Relaxed structures: Mn2NiMoO6

In Mn2NiMoO6, every Mn atom was replaced by Co or Cu. Each began in the structure of Mn2NiMoO6, and the atoms and the lattice relaxed within its symmetry.

Mn2NiMoO6 (R3), spin-polarized, relaxed in PBEsol (VASP) (doubtful):
{"group": "R3", "cell": {"a": 4.873, "c": 14.284}, "sites": [["Mn", "3a", 0, 0, 0.0186], ["Mn", "3a", 0, 0, 0.5221], ["Mo", "3a", 0, 0, 0.2087], ["Ni", "3a", 0, 0, 0.7133], ["O", "9b", 0.0029, 0.6869, 0.6127], ["O", "9b", 0.0078, 0.3536, 0.7836]]}

Mn2NiMoO6 (R3), spin-polarized, relaxed in optB88-vdW (SIESTA) (doubtful):
{"group": "R3", "cell": {"a": 5.0, "c": 14.246}, "sites": [["Mn", "3a", 0, 0, 0.4794], ["Mn", "3a", 0, 0, 0.9849], ["Mo", "3a", 0, 0, 0.7899], ["Ni", "3a", 0, 0, 0.2832], ["O", "9b", 0.0022, 0.6906, 0.3882], ["O", "9b", 0.0243, 0.3419, 0.5489]]}

Co2NiMoO6 (R3), spin-polarized, relaxed in optB88-vdW (SIESTA):
{"group": "R3", "cell": {"a": 4.943, "c": 14.055}, "sites": [["Co", "3a", 0, 0, 0.0186], ["Co", "3a", 0, 0, 0.5208], ["Mo", "3a", 0, 0, 0.2114], ["Ni", "3a", 0, 0, 0.7204], ["O", "9b", 0.0113, 0.3588, 0.7833], ["O", "9b", 0.0168, 0.6685, 0.2767]]}

Cu2NiMoO6 (R3), spin-polarized, relaxed in optB88-vdW (SIESTA) (doubtful):
{"group": "R3", "cell": {"a": 5.127, "c": 13.877}, "sites": [["Cu", "3a", 0, 0, 0.5387], ["Cu", "3a", 0, 0, 0.983], ["Mo", "3a", 0, 0, 0.7739], ["Ni", "3a", 0, 0, 0.2841], ["O", "9b", 0.0232, 0.3834, 0.5455], ["O", "9b", 0.031, 0.6949, 0.3775]]}

Cu2NiMoO6 (R3), held on the lattice of Mn2NiMoO6, spin-polarized, relaxed in optB88-vdW (SIESTA) (doubtful):
{"group": "R3", "cell": {"a": 5.0, "c": 14.255}, "sites": [["Cu", "3a", 0, 0, 0.5381], ["Cu", "3a", 0, 0, 0.9804], ["Mo", "3a", 0, 0, 0.7746], ["Ni", "3a", 0, 0, 0.2861], ["O", "9b", 0.0014, 0.6406, 0.0448], ["O", "9b", 0.019, 0.385, 0.5451]]}
